Orthorhombic Zr2S3Se from first principles

Zr2S3Se was built from Sn2S3Se (Imm2; itself made from SnS2 by substitution) by replacing Sn by Zr.

How was it computed?
The geometry is from PBEsol (GPAW, 550 eV cutoff) under symmetry constraints. Single-point runs followed with optB88-vdW (VASP). Values from the machine-learned potential MACE-MPA-0 follow a separate relaxation.

Computing times, on virtual CPUs of a shared server
Method | k-points | One run
PBEsol (GPAW) | 6×6×6 | 3.7 min on 6 CPUs
optB88-vdW (VASP) | 6×6×6 | not given
MACE-MPA-0 | n/a | under 1 s on 1 CPU
One run is the wall time to compute the 12-atom cell from scratch, at fixed geometry with those k-points, plus any analysis of its bands, orbitals and charges, which differs between methods.

The formation energy's elemental references include the S8 molecule.

Where are the atoms?
The crystal is orthorhombic (Imm2). Its primitive cell in extended XYZ format, in Å:
12
Lattice="-3.6911 3.6476 -5.17 3.6911 -3.6476 -5.17 -3.6911 -3.6476 5.17" pbc="T T T"
S -1.784 0 -6.414
S 0 -1.784 -3.886
S -3.691 -1.863 1.284
S -1.907 -3.648 -1.244
S -1.914 0 -1.322
S -5.468 0 -1.322
Se -3.691 1.908 -3.938
Se -3.691 -1.908 -3.938
Zr -1.877 -3.648 1.308
Zr -3.691 -1.826 -1.258
Zr 0 -1.822 -6.428
Zr -1.815 0 -3.862

What does the calculation predict?
Band gap (eV): PBEsol gives 0.00, optB88-vdW gives 0.11
Formation energy (eV/atom): PBEsol gives −1.531, MACE-MPA-0 gives −1.458
Volume per atom (Å³): PBEsol gives 23.20, MACE-MPA-0 gives 25.11
Bulk modulus (GPa): MACE-MPA-0 gives 29

It has no band gap in PBEsol.

What is known of its stability?
At 0 K, MACE-MPA-0 finds no imaginary vibration at the zone centre.